Relaxed structures: Mg4In5Ga

Films of Mg4In5Ga were cut with (001) or (100) faces. Each has the bulk's composition, and bare surfaces. Indices refer to the conventional cell of the ordered crystal (P-1). The in-plane lattice was held at the bulk's, and all atoms relaxed.

Mg4In5Ga (P-1), relaxed in r2SCAN+D3(BJ)-ATM:
{"group": "P-1", "cell": {"a": 5.36, "b": 6.337, "c": 7.092, "alpha": 76.41, "beta": 75.58, "gamma": 75.33}, "sites": [["Ga", "1c", 0, 0.5, 0], ["In", "1a", 0, 0, 0], ["In", "2i", 0.2024, 0.3069, 0.6026], ["In", "2i", 0.3908, 0.1083, 0.2063], ["Mg", "2i", 0.1981, 0.794, 0.606], ["Mg", "2i", 0.3976, 0.6043, 0.1905]]}

The (001) surface of Mg4In5Ga (P-1), 13.5 Å film, relaxed in r2SCAN:
20
Lattice="6.3762 -0.0265 0 -1.3373 5.2191 0 0 0 25.135" pbc="T T F"
In 2.119 3.493 6.636
Mg 5.116 3.648 6.835
In 0.382 1.253 7.599
Mg 3.645 1.031 7.72
In 0.448 4.115 9.29
Ga 3.568 3.973 9.36
Mg 5.225 1.539 10.39
In 2.058 1.691 10.461
In 5.127 4.268 11.899
Mg 1.988 4.404 11.941
Mg 0.395 1.795 13.194
In 3.632 1.905 13.236
In 0.324 4.509 14.674
Mg 3.534 4.634 14.745
In 1.935 2.085 15.845
Ga 5.19 2.2 15.775
Mg -1.262 5.168 17.415
In 2.001 4.946 17.536
Mg 3.643 2.524 18.3
In 0.263 2.706 18.499

The (001) surface of Mg4In5Ga (P-1), 13.5 Å film, relaxed in PBEsol:
20
Lattice="6.3465 -0.0001 0 -1.3095 5.201 0 0 0 25.135" pbc="T T F"
In 2.025 3.518 6.648
Mg 5.059 3.659 6.793
Mg 3.565 1.07 7.747
In 0.331 1.235 7.651
Ga 3.542 3.974 9.344
In 0.416 4.093 9.299
Mg 5.179 1.54 10.403
In 2.029 1.688 10.479
In 5.12 4.277 11.896
Mg 1.994 4.402 11.935
Mg 0.403 1.793 13.2
In 3.623 1.917 13.239
In 0.368 4.506 14.656
Mg 3.564 4.654 14.732
In 1.981 2.101 15.836
Ga 5.201 2.22 15.791
Mg -1.168 5.124 17.388
In 2.066 4.96 17.484
Mg 3.685 2.535 18.342
In 0.372 2.676 18.487

The (001) surface of Mg4In5Ga (P-1), 13.5 Å film, relaxed in r2SCAN+D3(BJ)-ATM:
20
Lattice="6.3363 -0.0294 0 -1.3314 5.1919 0 0 0 25.135" pbc="T T F"
In 2.096 3.469 6.644
Mg 5.089 3.612 6.835
In 0.372 1.23 7.634
Mg 3.61 1.02 7.755
In 0.442 4.073 9.304
Ga 3.547 3.934 9.366
Mg 5.185 1.519 10.409
In 2.038 1.661 10.487
In 5.098 4.246 11.902
Mg 1.983 4.37 11.939
Mg 0.381 1.796 13.196
In 3.603 1.89 13.233
In 0.327 4.504 14.648
Mg 3.516 4.616 14.726
In 1.923 2.092 15.832
Ga 5.154 2.202 15.769
Mg -1.245 5.145 17.38
In 1.992 4.935 17.501
Mg 3.612 2.524 18.3
In 0.269 2.696 18.491

The (100) surface of Mg4In5Ga (P-1), 10.2 Å film, relaxed in r2SCAN:
20
Lattice="7.1305 0.0007 0 -1.4953 6.1984 0 0 0 22.1492" pbc="T T F"
In 4.666 6.129 6.518
Mg 5.576 3.02 6.746
In 3.39 1.077 7.503
Mg 2.596 4.05 7.599
In -0.161 5.192 8.372
Ga 0.539 2.009 8.542
Mg 5.621 0.059 9.516
In 4.799 3.08 9.682
Mg 2.611 1.043 10.557
In 1.942 4.157 10.595
Mg -0.095 2.067 11.592
In -0.92 5.152 11.554
In 4.848 0.031 12.467
Mg 4.026 3.052 12.633
Ga 1.978 1.102 13.607
In 1.183 4.117 13.778
In 6.257 2.034 14.647
Mg 5.556 5.26 14.551
Mg 4.071 0.091 15.403
In 3.486 3.18 15.631

The (100) surface of Mg4In5Ga (P-1), 10.2 Å film, relaxed in PBEsol:
20
Lattice="7.1133 0 0 -1.4923 6.1686 0 0 0 22.1492" pbc="T T F"
In 4.658 6.138 6.576
Mg 5.548 3.041 6.725
In 3.361 1.088 7.525
Mg 2.577 4.05 7.573
In -0.167 5.157 8.409
Ga 0.523 2.009 8.541
Mg 5.588 0.038 9.542
In 4.797 3.062 9.667
Mg 2.609 1.032 10.566
In 1.937 4.118 10.579
Mg -0.099 2.063 11.583
In -0.92 5.145 11.57
In 4.826 0.033 12.482
Mg 4.035 3.057 12.607
Ga 1.987 1.086 13.608
In 1.185 4.106 13.74
In 6.262 2.007 14.624
Mg 5.554 5.214 14.576
Mg 4.075 0.054 15.425
In 3.473 3.126 15.573

The (100) surface of Mg4In5Ga (P-1), 10.2 Å film, relaxed in r2SCAN+D3(BJ)-ATM:
20
Lattice="7.0927 0.0002 0 -1.4878 6.1591 0 0 0 22.1492" pbc="T T F"
In 4.654 6.103 6.525
Mg 5.554 3.011 6.748
In 3.368 1.074 7.51
Mg 2.58 4.032 7.598
In -0.163 5.158 8.396
Ga 0.542 2.002 8.554
Mg 5.588 0.058 9.52
In 4.774 3.058 9.683
Mg 2.6 1.036 10.56
In 1.936 4.128 10.592
Mg -0.097 2.054 11.589
In -0.921 5.122 11.557
In 4.821 0.032 12.466
Mg 4.007 3.032 12.629
Ga 1.961 1.088 13.595
In 1.178 4.091 13.753
In 6.228 2.016 14.639
Mg 5.528 5.217 14.551
Mg 4.042 0.079 15.401
In 3.454 3.146 15.624
